Relaxed structures: Pb2Cd2S3Se

Shear strain was applied to Pb2Cd2S3Se between [1-100] and [0001]. The strain is the decrease of the right angle between them, in hundredths of a radian. Indices refer to the conventional cell of the ordered crystal (R-3m). Only the atoms relaxed in the strained cells.

Pb2Cd2S3Se (R-3m), relaxed in HSE06 (our DFT code):
{"group": "R-3m", "cell": {"a": 4.063, "c": 40.07}, "sites": [["Cd", "6c", 0, 0, 0.1291], ["Pb", "6c", 0, 0, 0.381], ["S", "3b", 0, 0, 0.5], ["S", "6c", 0, 0, 0.2408], ["Se", "3a", 0, 0, 0]]}

Pb2Cd2S3Se (R-3m), relaxed in LDA (VASP):
{"group": "R-3m", "cell": {"a": 3.987, "c": 39.28}, "sites": [["Cd", "6c", 0, 0, 0.1292], ["Pb", "6c", 0, 0, 0.3813], ["S", "3b", 0, 0, 0.5], ["S", "6c", 0, 0, 0.2403], ["Se", "3a", 0, 0, 0]]}

Pb2Cd2S3Se (R-3m), +1.2% shear strain between [1-100] and [0001], relaxed in HSE06 (our DFT code):
{"group": "C2/m", "cell": {"a": 7.037, "b": 4.063, "c": 13.534, "beta": 99.29}, "sites": [["Cd", "4i", 0.1287, 0, 0.3873], ["Pb", "4i", 0.1195, 0.5, 0.8569], ["S", "2d", 0, 0.5, 0.5], ["S", "4i", 0.2431, 0, 0.7224], ["Se", "2a", 0, 0, 0]]}

Pb2Cd2S3Se (R-3m), +1.2% shear strain between [1-100] and [0001], relaxed in PBEsol (our DFT code):
{"group": "C2/m", "cell": {"a": 6.963, "b": 4.02, "c": 13.379, "beta": 99.3}, "sites": [["Cd", "4i", 0.1288, 0, 0.3877], ["Pb", "4i", 0.1193, 0.5, 0.8561], ["S", "2d", 0, 0.5, 0.5], ["S", "4i", 0.2424, 0, 0.7211], ["Se", "2a", 0, 0, 0]]}

Pb2Cd2S3Se (R-3m), +1.2% shear strain between [1-100] and [0001], relaxed in r2SCAN (our DFT code):
{"group": "C2/m", "cell": {"a": 7.036, "b": 4.062, "c": 13.558, "beta": 99.27}, "sites": [["Cd", "4i", 0.1288, 0, 0.3876], ["Pb", "4i", 0.1194, 0.5, 0.8567], ["S", "2d", 0, 0.5, 0.5], ["S", "4i", 0.2427, 0, 0.7218], ["Se", "2a", 0, 0, 0]]}

Pb2Cd2S3Se (R-3m), +1.2% shear strain between [1-100] and [0001], relaxed in LDA (CP2K):
{"group": "C2/m", "cell": {"a": 6.919, "b": 3.995, "c": 13.195, "beta": 99.38}, "sites": [["Cd", "4i", 0.1283, 0, 0.3861], ["Pb", "4i", 0.1197, 0.5, 0.858], ["S", "2d", 0, 0.5, 0.5], ["S", "4i", 0.2433, 0, 0.7243], ["Se", "2a", 0, 0, 0]]}

Pb2Cd2S3Se (R-3m), +2.4% shear strain between [1-100] and [0001], relaxed in HSE06 (our DFT code):
{"group": "C2/m", "cell": {"a": 7.038, "b": 4.063, "c": 13.506, "beta": 98.62}, "sites": [["Cd", "4i", 0.1285, 0, 0.3873], ["Pb", "4i", 0.12, 0.5, 0.8569], ["S", "2d", 0, 0.5, 0.5], ["S", "4i", 0.2454, 0, 0.7225], ["Se", "2a", 0, 0, 0]]}

Pb2Cd2S3Se (R-3m), +2.4% shear strain between [1-100] and [0001], relaxed in PBEsol (our DFT code):
{"group": "C2/m", "cell": {"a": 6.964, "b": 4.02, "c": 13.353, "beta": 98.63}, "sites": [["Cd", "4i", 0.1284, 0, 0.3877], ["Pb", "4i", 0.1198, 0.5, 0.8561], ["S", "2d", 0, 0.5, 0.5], ["S", "4i", 0.2444, 0, 0.7212], ["Se", "2a", 0, 0, 0]]}

Pb2Cd2S3Se (R-3m), +2.4% shear strain between [1-100] and [0001], relaxed in r2SCAN (our DFT code):
{"group": "C2/m", "cell": {"a": 7.036, "b": 4.062, "c": 13.531, "beta": 98.6}, "sites": [["Cd", "4i", 0.1285, 0, 0.3876], ["Pb", "4i", 0.1198, 0.5, 0.8567], ["S", "2d", 0, 0.5, 0.5], ["S", "4i", 0.2448, 0, 0.7219], ["Se", "2a", 0, 0, 0]]}

Pb2Cd2S3Se (R-3m), +2.4% shear strain between [1-100] and [0001], relaxed in LDA (CP2K):
{"group": "C2/m", "cell": {"a": 6.919, "b": 3.995, "c": 13.168, "beta": 98.71}, "sites": [["Cd", "4i", 0.128, 0, 0.3861], ["Pb", "4i", 0.1201, 0.5, 0.858], ["S", "2d", 0, 0.5, 0.5], ["S", "4i", 0.2452, 0, 0.7244], ["Se", "2a", 0, 0, 0]]}

Pb2Cd2S3Se (R-3m), +3.6% shear strain between [1-100] and [0001], relaxed in HSE06 (our DFT code):
{"group": "C2/m", "cell": {"a": 7.038, "b": 4.063, "c": 13.48, "beta": 97.95}, "sites": [["Cd", "4i", 0.1285, 0, 0.3874], ["Pb", "4i", 0.1204, 0.5, 0.8569], ["S", "2d", 0, 0.5, 0.5], ["S", "4i", 0.2478, 0, 0.7227], ["Se", "2a", 0, 0, 0]]}

Pb2Cd2S3Se (R-3m), +3.6% shear strain between [1-100] and [0001], relaxed in PBEsol (our DFT code):
{"group": "C2/m", "cell": {"a": 6.964, "b": 4.02, "c": 13.326, "beta": 97.96}, "sites": [["Cd", "4i", 0.1282, 0, 0.3877], ["Pb", "4i", 0.1203, 0.5, 0.8562], ["S", "2d", 0, 0.5, 0.5], ["S", "4i", 0.2464, 0, 0.7213], ["Se", "2a", 0, 0, 0]]}

Pb2Cd2S3Se (R-3m), +3.6% shear strain between [1-100] and [0001], relaxed in r2SCAN (our DFT code):
{"group": "C2/m", "cell": {"a": 7.037, "b": 4.062, "c": 13.505, "beta": 97.93}, "sites": [["Cd", "4i", 0.1284, 0, 0.3877], ["Pb", "4i", 0.1202, 0.5, 0.8567], ["S", "2d", 0, 0.5, 0.5], ["S", "4i", 0.2468, 0, 0.7221], ["Se", "2a", 0, 0, 0]]}

Pb2Cd2S3Se (R-3m), +3.6% shear strain between [1-100] and [0001], relaxed in LDA (VASP):
{"group": "C2/m", "cell": {"a": 6.907, "b": 3.987, "c": 13.214, "beta": 97.96}, "sites": [["Cd", "4i", 0.1282, 0, 0.3877], ["Pb", "4i", 0.1201, 0.5, 0.8561], ["S", "2d", 0, 0.5, 0.5], ["S", "4i", 0.2459, 0, 0.7212], ["Se", "2a", 0, 0, 0]]}
